Rb3V2F9 (P63/mmc)

The starting structure is that of Cs3Fe2F9 (P63/mmc), with Fe replaced by V, and Cs replaced by Rb.

Method
VASP relaxed the atoms and the lattice in PBE+U, with PBE PAW potentials (F, V_pv, Rb_sv), a 520 eV cutoff, Gaussian smearing of 0.05 eV, U = 3.25 eV on V d and 4×4×2 k-points along the computed cell's own vectors. r2SCAN was run once at that geometry, with no U, from the same starting spins. The spins are collinear and spin–orbit coupling is left out, so no moment has an orbital part. An atom's moment is the part within a sphere round it, so the atoms' moments needn't add up to the cell's. In a test, such moments on V to Ni lay typically 0.2 to 0.4 μB from measured ordered moments. In a test, a search of spin orders like the one below ended with antiparallel spins for three in four known antiferromagnets, and with parallel ones for seven in eight ferromagnets.

Computing times, on virtual CPUs of a shared server
Method | k-points | Work | Runs | Total CPU time
PBE+U (VASP) | 4×4×2 | 1 cell of 28 atoms, relaxed | 4 | 3 h
r2SCAN (VASP) | 4×4×2 | 1 cell of 28 atoms, fixed geometry | 1 | 2.1 h
A total includes any relaxation, mostly from another method's geometry, and further runs for band edges, spin states, other properties or references, whose cells and meshes can differ.

The PBE+U formation energy is against the pure elements, each relaxed by the same method but with no U on V. It includes the fitted corrections of Wang et al. (2021) that the Materials Project uses: −0.462 eV for each F and −1.700 eV for each V. In a test on known compounds, such values lay typically 0.05 eV per atom from measured enthalpies, and over 0.18 in one case of ten. It doesn't show whether the crystal is stable against other compounds.

Structure
The crystal is hexagonal, P63/mmc (No. 194), with a = 6.170 Å, c = 15.103 Å. These and the sites are of the conventional cell, and the computed one has 28 atoms.

Element | Site | Position | Spin moment in PBE+U (μB) | Spin moment in r2SCAN (μB)
F | 6h | 0.1379, 0.2758, 1/4 | 0.00 | −0.01
F | 12k | 0.3158, 0.1579, 0.0923 | 0.01 | 0.01
V | 4e | 0, 0, 0.1523 | 1.89 | 1.87
Rb | 2d | 2/3, 1/3, 1/4 | 0.00 | 0.00
Rb | 4f | 1/3, 2/3, 0.0570 | 0.00 | 0.00

Results
Property | Method and value
Net spin moment of the 28-atom cell | PBE+U gives 8.00 μB, r2SCAN gives 8.00 μB
Formation energy | PBE+U gives −3.187 eV/atom
Volume | PBE+U gives 17.78 Å³ per atom

In PBE+U the state given has parallel spins, and a gap at the computed k-points. Its spins started with sizes of 3 μB on V. The crystal was first relaxed from a start with parallel spins, and two other patterns of signs were then tried at that geometry. The first state is the one given. The nearest other had antiparallel spins that cancel, and lay within 1 meV per atom of V of it, above or below. So small a difference leaves the true order open. The relaxation kept the symmetry of the atoms and their starting spins. Any distortions of under 0.02 Å were then averaged out.